Relaxed structures: GaAl3O6

In GaAl3O6, one Ga atom in 4 was replaced by Ge or Hg. All runs used one cell of 40 atoms, in which the atoms and the lattice relaxed.

Hg substituting for Ga in GaAl3O6 (R3), 1 in 4, spin-polarized, relaxed in PBEsol (Quantum ESPRESSO):
{"group": "R3", "cell": {"a": 9.768, "c": 13.212}, "sites": [["Al", "3a", 0, 0, 0.1527], ["Al", "3a", 0, 0, 0.6455], ["Al", "3a", 0, 0, 0.8511], ["Al", "9b", 0.0013, 0.4989, 0.8529], ["Al", "9b", 0.0045, 0.503, 0.6465], ["Al", "9b", 0.1688, 0.8302, 0.4856], ["Ga", "9b", 0.1658, 0.334, 0.6928], ["Hg", "3a", 0, 0, 0.372], ["O", "9b", 0.0123, 0.8365, 0.578], ["O", "9b", 0.0141, 0.3376, 0.5829], ["O", "9b", 0.0189, 0.1746, 0.0828], ["O", "9b", 0.021, 0.6783, 0.0811], ["O", "9b", 0.1358, 0.4543, 0.0862], ["O", "9b", 0.1505, 0.0052, 0.7497], ["O", "9b", 0.1663, 0.1592, 0.2411], ["O", "9b", 0.1665, 0.6781, 0.5798]]}
